Relaxed structures: In2GaAlAs4

Superlattices of In2GaAlAs4 and In2GaAlP4 were built with (001) interfaces. Each has n planes of As and then n of P, and n was varied. Indices refer to the conventional cell of the ordered crystal (Pmm2). On the tetragonal axes of the simpler crystal in which Al and Ga aren't told apart, (001) is of the type {001}. Each stands free: its atoms and lattice relaxed, so the two kinds of layer share one in-plane lattice. The two pure crystals are given unstrained, in the same structure.

In2GaAlAs2P2 (Pmm2), 1 + 1 superlattice, relaxed in LDA (VASP):
{"group": "Pmm2", "cell": {"a": 4.03, "b": 8.115, "c": 5.735}, "sites": [["Al", "1b", 0, 0.5, 0.0092], ["As", "2g", 0, 0.2498, 0.7712], ["Ga", "1a", 0, 0, 0.0067], ["In", "2h", 0.5, 0.2491, 0.491], ["P", "1c", 0.5, 0, 0.2289], ["P", "1d", 0.5, 0.5, 0.2308]]}

In2GaAlAs2P2 (Pmm2), 2 + 2 superlattice, relaxed in LDA (VASP):
{"group": "Pmm2", "cell": {"a": 4.043, "b": 8.091, "c": 11.469}, "sites": [["Al", "1b", 0, 0.5, 0.0093], ["Al", "1b", 0, 0.5, 0.4916], ["As", "1c", 0.5, 0, 0.6103], ["As", "1d", 0.5, 0.5, 0.6106], ["As", "2g", 0, 0.2499, 0.8896], ["Ga", "1a", 0, 0, 0.0078], ["Ga", "1a", 0, 0, 0.4914], ["In", "2h", 0.5, 0.249, 0.25], ["In", "2h", 0.5, 0.2497, 0.75], ["P", "1c", 0.5, 0, 0.1184], ["P", "1d", 0.5, 0.5, 0.1195], ["P", "2g", 0, 0.2491, 0.3811]]}

In2GaAlAs2P2 (Pmm2), 3 + 3 superlattice, relaxed in LDA (VASP):
{"group": "Pmm2", "cell": {"a": 4.042, "b": 8.101, "c": 17.19}, "sites": [["Al", "1b", 0, 0.5, 0.0092], ["Al", "1b", 0, 0.5, 0.3304], ["Al", "1b", 0, 0.5, 0.664], ["As", "1c", 0.5, 0, 0.7428], ["As", "1d", 0.5, 0.5, 0.7436], ["As", "2g", 0, 0.2498, 0.9296], ["As", "2g", 0, 0.2498, 0.5842], ["Ga", "1a", 0, 0, 0.0084], ["Ga", "1a", 0, 0, 0.3302], ["Ga", "1a", 0, 0, 0.6632], ["In", "2h", 0.5, 0.2491, 0.1698], ["In", "2h", 0.5, 0.2492, 0.8364], ["In", "2h", 0.5, 0.2495, 0.4908], ["P", "1c", 0.5, 0, 0.0822], ["P", "1c", 0.5, 0, 0.4037], ["P", "1d", 0.5, 0.5, 0.0828], ["P", "1d", 0.5, 0.5, 0.4038], ["P", "2g", 0, 0.2493, 0.2571]]}

In2GaAlP4 (Pmm2), relaxed in LDA (VASP):
{"group": "Pmm2", "cell": {"a": 3.971, "b": 7.947, "c": 5.634}, "sites": [["Al", "1b", 0, 0.5, 0.0007], ["Ga", "1a", 0, 0, 0.9994], ["In", "2h", 0.5, 0.2493, 0.4999], ["P", "1c", 0.5, 0, 0.2279], ["P", "1d", 0.5, 0.5, 0.2295], ["P", "2g", 0, 0.2493, 0.7713]]}
